Relaxed structures: KNbO3

Biaxial strain was applied to KNbO3 in the (10-10) plane. Positive strain is tensile. The atoms and the rest of the lattice relaxed, so that the only stress is the imposed one.

KNbO3 (R3m), relaxed in r2SCAN (VASP):
{"group": "R3m", "cell": {"a": 5.68, "c": 6.984}, "sites": [["K", "3a", 0, 0, 0.9992], ["Nb", "3a", 0, 0, 0.5116], ["O", "9b", 0.1678, 0.3356, 0.3164]]}

KNbO3 (R3m), relaxed in LDA (GPAW):
{"group": "R3m", "cell": {"a": 5.585, "c": 6.864}, "sites": [["K", "3a", 0, 0, 0], ["Nb", "3a", 0, 0, 0.5111], ["O", "9b", 0.167, 0.3341, 0.3162]]}

KNbO3 (R3m), relaxed in vdW-DF (SIESTA):
{"group": "R3m", "cell": {"a": 5.8, "c": 7.149}, "sites": [["K", "3a", 0, 0, 0.0007], ["Nb", "3a", 0, 0, 0.5156], ["O", "9b", 0.1687, 0.3373, 0.3145]]}

KNbO3 (R3m), -0.5% biaxial strain in the (10-10) plane, relaxed in r2SCAN (VASP):
{"group": "Cm", "cell": {"a": 5.676, "b": 5.652, "c": 4.045, "beta": 90.37}, "sites": [["K", "2a", 0.0142, 0, 0.9991], ["Nb", "2a", 0.0252, 0.5, 0.4849], ["O", "2a", 0.0021, 0.5, 0.0214], ["O", "4b", 0.2493, 0.2506, 0.5174]]}

KNbO3 (R3m), -0.5% biaxial strain in the (10-10) plane, relaxed in PBEsol (Quantum ESPRESSO):
{"group": "Cm", "cell": {"a": 5.644, "b": 5.626, "c": 4.022, "beta": 90.4}, "sites": [["K", "2a", 0.0135, 0, 0.9993], ["Nb", "2a", 0.0224, 0.5, 0.4869], ["O", "2a", 0.0025, 0.5, 0.0187], ["O", "4b", 0.2508, 0.2497, 0.5176]]}

KNbO3 (R3m), -0.5% biaxial strain in the (10-10) plane, relaxed in vdW-DF (SIESTA):
{"group": "Cm", "cell": {"a": 5.806, "b": 5.771, "c": 4.136, "beta": 90.29}, "sites": [["K", "2a", 0.0158, 0, 0.9975], ["Nb", "2a", 0.0293, 0.5, 0.4816], ["O", "2a", 0.0011, 0.5, 0.0251], ["O", "4b", 0.2469, 0.2519, 0.5179]]}

KNbO3 (R3m), +0.5% biaxial strain in the (10-10) plane, relaxed in r2SCAN (VASP):
{"group": "Cm", "cell": {"a": 5.735, "b": 5.709, "c": 3.994, "beta": 90.49}, "sites": [["K", "2a", 0.0007, 0, 0.003], ["Nb", "2a", 0.0147, 0.5, 0.4939], ["O", "2a", 0.4813, 0, 0.0158], ["O", "4b", 0.2316, 0.253, 0.5137]]}

KNbO3 (R3m), +0.5% biaxial strain in the (10-10) plane, relaxed in PBEsol (Quantum ESPRESSO):
{"group": "Cm", "cell": {"a": 5.7, "b": 5.683, "c": 3.978, "beta": 90.45}, "sites": [["K", "2a", 0.0003, 0, 0.0037], ["Nb", "2a", 0.0124, 0.5, 0.4967], ["O", "2a", 0.4814, 0, 0.0136], ["O", "4b", 0.2329, 0.2518, 0.5131]]}

KNbO3 (R3m), +0.5% biaxial strain in the (10-10) plane, relaxed in vdW-DF (SIESTA):
{"group": "Cm", "cell": {"a": 5.873, "b": 5.829, "c": 4.072, "beta": 90.61}, "sites": [["K", "2a", 0.0025, 0, 0.0015], ["Nb", "2a", 0.0183, 0.5, 0.4898], ["O", "2a", 0.4803, 0, 0.019], ["O", "4b", 0.2294, 0.2545, 0.5149]]}

KNbO3 (R3m), +1% biaxial strain in the (10-10) plane, relaxed in r2SCAN (VASP):
{"group": "Cm", "cell": {"a": 5.776, "b": 5.737, "c": 3.973, "beta": 90.79}, "sites": [["K", "2a", 0.0022, 0, 0.0052], ["Nb", "2a", 0.0173, 0.5, 0.5001], ["O", "2a", 0.4788, 0, 0.012], ["O", "4b", 0.2308, 0.2545, 0.5114]]}

KNbO3 (R3m), +1% biaxial strain in the (10-10) plane, relaxed in LDA (GPAW):
{"group": "Cm", "cell": {"a": 5.662, "b": 5.641, "c": 3.916, "beta": 90.88}, "sites": [["K", "2a", 0.0031, 0, 0.0042], ["Nb", "2a", 0.0163, 0.5, 0.4989], ["O", "2a", 0.4778, 0, 0.0123], ["O", "4b", 0.2314, 0.2531, 0.5124]]}

KNbO3 (R3m), +1% biaxial strain in the (10-10) plane, relaxed in vdW-DF (SIESTA):
{"group": "Cm", "cell": {"a": 5.956, "b": 5.858, "c": 4.02, "beta": 90.64}, "sites": [["K", "2a", 0.0049, 0, 0.0068], ["Nb", "2a", 0.0226, 0.5, 0.5042], ["O", "2a", 0.476, 0, 0.0094], ["O", "4b", 0.2282, 0.2567, 0.5099]]}

KNbO3 (R3m), +1% biaxial strain in the (10-10) plane, other dimensions held, relaxed in r2SCAN (VASP):
{"group": "Cm", "cell": {"a": 5.734, "b": 5.737, "c": 4.035, "beta": 90.76}, "sites": [["K", "2a", 0.0007, 0, 0.0004], ["Nb", "2a", 0.0145, 0.5, 0.488], ["O", "2a", 0.4827, 0, 0.0201], ["O", "4b", 0.231, 0.2533, 0.5158]]}

KNbO3 (R3m), +1% biaxial strain in the (10-10) plane, other dimensions held, relaxed in PBEsol (Quantum ESPRESSO):
{"group": "Cm", "cell": {"a": 5.703, "b": 5.711, "c": 4.015, "beta": 90.68}, "sites": [["K", "2a", 0.0004, 0, 0.0009], ["Nb", "2a", 0.0123, 0.5, 0.4906], ["O", "2a", 0.4827, 0, 0.0177], ["O", "4b", 0.2322, 0.2521, 0.5155]]}

KNbO3 (R3m), +1% biaxial strain in the (10-10) plane, other dimensions held, relaxed in vdW-DF (SIESTA):
{"group": "Cm", "cell": {"a": 5.864, "b": 5.858, "c": 4.124, "beta": 90.88}, "sites": [["K", "2a", 0.0023, 0, 0.9987], ["Nb", "2a", 0.0179, 0.5, 0.484], ["O", "2a", 0.4819, 0, 0.0237], ["O", "4b", 0.2289, 0.2547, 0.5169]]}
